RhAgCu4 (Cm)

RhAgCu4 was modelled from NiAgCu4 (Cm; itself made from Cu by substitution) by replacing Ni by Rh.

How was it computed?
We optimised the atoms and lattice with plane-wave PBE in VASP, keeping the symmetry. For comparison we relaxed it with the machine-learned potential PET-OMat-S.

Computing times, on virtual CPUs of a shared server
Method | k-points | One run
PBE (VASP) | 11×11×7 | 2.1 min on 8 CPUs
PET-OMat-S | n/a | 1.1 s on 1 CPU
One run is the wall time to compute the 6-atom cell from scratch, at fixed geometry with those k-points, plus any analysis of its bands, orbitals and charges, which differs between methods.

The density of states is a broadened average over interpolated bands, and can be 20% or more from the value at the Fermi level itself.

Where are the atoms?
Monoclinic, Cm (No. 8), with a = 8.459 Å, b = 3.772 Å, c = 5.330 Å, β = 109.0°
Rh 2a (0.669, 0, 0.850)
Cu 2a (0.006, 0, 0.011), 2a (0.998, 0, 0.489), 2a (0.658, 0, 0.329), 2a (0.337, 0, 0.165)
Ag 2a (0.332, 0, 0.655)

What is known of its stability?
At 0 K, PET-OMat-S finds no imaginary vibration in a supercell of 48 atoms. In PBE it is unstable against its elements.

What does the calculation predict?
Property | PBE | PET-OMat-S
Formation energy (eV/atom) | 0.099 | 0.094
Volume per atom (Å³) | 13.40 | 13.27
Bulk modulus (GPa) | n/a | 145
Density of states at E_F (states/eV per atom) | 0.49 | n/a

It has no band gap in PBE, and the states at the Fermi level are mainly Rh d and Cu d.